Relaxed structures: FeCo2Al4

One point defect at a time was put into FeCo2Al4: Co-on-Al antisite; Xe interstitial. The perfect cell has 28 atoms. Its lattice was held, and the atoms relaxed.

FeCo2Al4 (I4/mmm), spin-polarized, relaxed in PBEsol:
{"group": "I4/mmm", "cell": {"a": 5.619, "c": 5.636}, "sites": [["Al", "8f", 0.25, 0.25, 0.25], ["Co", "4c", 0, 0.5, 0], ["Fe", "2a", 0, 0, 0]]}

A neutral Co-on-Al antisite in FeCo2Al4 (I4/mmm), 28-atom cell, spin-polarized, relaxed in PBEsol:
{"group": "C2/m", "cell": {"a": 13.791, "b": 7.946, "c": 7.946, "beta": 125.18}, "sites": [["Al", "2a", 0, 0, 0], ["Al", "2b", 0, 0.5, 0], ["Al", "2c", 0, 0, 0.5], ["Al", "4e", 0.25, 0.25, 0], ["Al", "4f", 0.25, 0.25, 0.5], ["Al", "4i", 0.2453, 0.5, 0.7386], ["Al", "4i", 0.2483, 0, 0.7514], ["Al", "8j", 0.0024, 0.2545, 0.2548], ["Co", "2d", 0, 0.5, 0.5], ["Co", "8j", 0.1244, 0.252, 0.6244], ["Co", "8j", 0.1248, 0.2505, 0.1236], ["Fe", "4i", 0.123, 0.5, 0.8688], ["Fe", "4i", 0.1249, 0, 0.3747]]}

A neutral Xe interstitial in FeCo2Al4 (I4/mmm), 28-atom cell, spin-polarized, relaxed in PBEsol:
{"group": "I4/mmm", "cell": {"a": 7.946, "c": 11.272}, "sites": [["Al", "16n", 0, 0.2357, 0.3817], ["Al", "16n", 0, 0.299, 0.1492], ["Co", "8f", 0.25, 0.25, 0.25], ["Co", "8h", 0.2432, 0.2432, 0], ["Fe", "4c", 0, 0.5, 0], ["Fe", "4e", 0, 0, 0.2412], ["Xe", "2a", 0, 0, 0]]}
